Relaxed structures: Sc

Films of Sc with (0001) faces were cut to different thicknesses. Each has the bulk's composition, and bare surfaces. The in-plane lattice was held at the bulk's, and all atoms relaxed.

The (0001) surface of Sc (P63/mmc), 5.2 Å film, relaxed in PBE (GPAW):
2
Lattice="3.3167 0 0 -1.6583 2.8723 0 0 0 15.5808" pbc="T T F"
Sc 0 1.915 6.608
Sc 1.658 0.957 8.973

The (0001) surface of Sc (P63/mmc), 10.3 Å film, relaxed in PBE (GPAW):
4
Lattice="3.3167 0 0 -1.6583 2.8723 0 0 0 20.7425" pbc="T T F"
Sc 0 1.915 6.565
Sc 1.658 0.957 9.068
Sc 0 1.915 11.675
Sc 1.658 0.957 14.177

The (0001) surface of Sc (P63/mmc), 20.6 Å film, relaxed in PBE (GPAW):
8
Lattice="3.3167 0 0 -1.6583 2.8723 0 0 0 31.0659" pbc="T T F"
Sc 0 1.915 6.563
Sc 1.658 0.957 9.066
Sc 0 1.915 11.663
Sc 1.658 0.957 14.246
Sc 0 1.915 16.82
Sc 1.658 0.957 19.403
Sc 0 1.915 22
Sc 1.658 0.957 24.502
